Relaxed structures: Ba5As2

Films of Ba5As2 with (001) faces were cut to different thicknesses. Each has the bulk's composition, and bare surfaces. The in-plane lattice was held at the bulk's, and all atoms relaxed.

The (001) surface of Ba5As2 (C2/c), 4.3 Å film, relaxed in r2SCAN:
7
Lattice="7.7246 0 0 -3.8623 8.9051 0 0 0 15.9008" pbc="T T F"
Ba -1.089 8.131 6.036
Ba 3.584 4.185 6.981
As 1.527 1.834 7.55
Ba 3.05 8.614 7.95
As -2.336 6.49 8.351
Ba -0.278 4.138 8.92
Ba 2.774 0.193 9.865

The (001) surface of Ba5As2 (C2/c), 4.3 Å film, relaxed in PBEsol:
7
Lattice="7.4922 0 0 -3.746 8.7208 0 0 0 15.9008" pbc="T T F"
Ba -1.085 7.926 6.056
Ba 3.548 4.069 6.954
As 1.467 1.79 7.503
Ba 2.9 8.436 7.95
As -2.279 6.361 8.398
Ba -0.198 4.082 8.947
Ba 2.661 0.225 9.844

The (001) surface of Ba5As2 (C2/c), 8.6 Å film, relaxed in r2SCAN:
14
Lattice="7.7246 0 0 -3.8623 8.9051 0 0 0 20.1846" pbc="T T F"
Ba -1.086 7.777 6.361
As 1.511 1.743 6.961
Ba 3.227 4.405 7.034
Ba 3.123 8.704 7.998
Ba -0.483 3.547 8.763
As -2.383 6.559 9.14
Ba 2.979 1.06 9.697
Ba 0.883 6.681 10.488
As 6.246 1.182 11.044
Ba 4.345 4.194 11.421
Ba -3.123 7.942 12.186
Ba 0.635 3.337 13.151
As 2.351 5.998 13.223
Ba 1.087 8.869 13.824

The (001) surface of Ba5As2 (C2/c), 8.6 Å film, relaxed in PBEsol:
14
Lattice="7.4922 0 0 -3.746 8.7208 0 0 0 20.1846" pbc="T T F"
Ba -1.088 7.57 6.416
As 1.488 1.726 6.988
Ba 3.166 4.369 7.071
Ba 2.958 8.564 7.977
Ba -0.447 3.505 8.839
As -2.351 6.462 9.174
Ba 2.822 1.023 9.735
Ba 0.924 6.558 10.45
As 6.097 1.119 11.01
Ba 4.194 4.076 11.346
Ba -2.958 7.738 12.208
Ba 0.58 3.212 13.113
As 2.258 5.855 13.197
Ba 4.834 0.011 13.769

The (001) surface of Ba5As2 (C2/c), 12.9 Å film, relaxed in r2SCAN:
21
Lattice="7.7246 0 0 -3.8623 8.9051 0 0 0 24.4684" pbc="T T F"
Ba -1.065 7.735 6.272
As 1.587 1.715 6.898
Ba 3.252 4.432 7.073
Ba 3.169 8.631 7.946
Ba -0.438 3.56 8.597
As -2.321 6.521 9.082
Ba 3.045 0.951 9.604
Ba 0.811 6.611 10.748
As 6.241 1.214 10.818
Ba 4.465 4.24 11.505
Ba -3.227 8.032 12.234
Ba 0.603 2.919 12.963
Ba 4.673 0.548 13.72
As 2.379 5.945 13.65
Ba -0.817 6.208 14.864
As 1.542 0.638 15.386
Ba 3.425 3.599 15.871
Ba 3.169 7.433 16.522
Ba -0.61 2.727 17.395
As -2.275 5.444 17.571
Ba -1.065 8.329 18.196

The (001) surface of Ba5As2 (C2/c), 12.9 Å film, relaxed in PBEsol:
21
Lattice="7.4922 0 0 -3.746 8.7208 0 0 0 24.4684" pbc="T T F"
Ba -1.053 7.555 6.394
As 1.556 1.716 6.969
Ba 3.189 4.408 7.172
Ba 3.002 8.52 7.964
Ba -0.427 3.533 8.704
As -2.282 6.452 9.169
Ba 2.88 0.97 9.697
Ba 0.867 6.516 10.73
As 6.073 1.175 10.846
Ba 4.354 4.119 11.505
Ba -3.081 7.866 12.234
Ba 0.608 2.892 12.964
As 2.327 5.836 13.623
Ba 4.613 0.495 13.739
Ba -0.866 6.041 14.772
As 1.464 0.559 15.299
Ba 3.319 3.478 15.764
Ba 3.002 7.212 16.505
Ba -0.557 2.603 17.296
As -2.19 5.295 17.499
Ba -1.053 8.177 18.074
